Relaxed structures: Pd3In

In Pd3In, one In atom in 8 was replaced by Mn or Ag. All runs used one cell of 32 atoms, in which the atoms and the lattice relaxed.

Mn substituting for In in Pd3In (Pm-3m), 1 in 8, spin-polarized, relaxed in PBEsol:
{"group": "Pm-3m", "cell": {"a": 7.91}, "sites": [["In", "1b", 0.5, 0.5, 0.5], ["In", "3c", 0, 0.5, 0.5], ["In", "3d", 0, 0, 0.5], ["Mn", "1a", 0, 0, 0], ["Pd", "12i", 0, 0.2464, 0.2464], ["Pd", "12j", 0.2491, 0.2491, 0.5]]}

Mn substituting for In in Pd3In (Pm-3m), 1 in 8, spin-polarized, relaxed in r2SCAN:
{"group": "Pm-3m", "cell": {"a": 7.975}, "sites": [["In", "1b", 0.5, 0.5, 0.5], ["In", "3c", 0, 0.5, 0.5], ["In", "3d", 0, 0, 0.5], ["Mn", "1a", 0, 0, 0], ["Pd", "12i", 0, 0.2475, 0.2475], ["Pd", "12j", 0.2493, 0.2493, 0.5]]}

Ag substituting for In in Pd3In (Pm-3m), 1 in 8, relaxed in PBEsol:
{"group": "Pm-3m", "cell": {"a": 7.927}, "sites": [["Ag", "1a", 0, 0, 0], ["In", "1b", 0.5, 0.5, 0.5], ["In", "3c", 0, 0.5, 0.5], ["In", "3d", 0, 0, 0.5], ["Pd", "12i", 0, 0.25, 0.25], ["Pd", "12j", 0.2498, 0.2498, 0.5]]}

Ag substituting for In in Pd3In (Pm-3m), 1 in 8, relaxed in r2SCAN:
{"group": "Pm-3m", "cell": {"a": 7.987}, "sites": [["Ag", "1a", 0, 0, 0], ["In", "1b", 0.5, 0.5, 0.5], ["In", "3c", 0, 0.5, 0.5], ["In", "3d", 0, 0, 0.5], ["Pd", "12i", 0, 0.2505, 0.2505], ["Pd", "12j", 0.2499, 0.2499, 0.5]]}
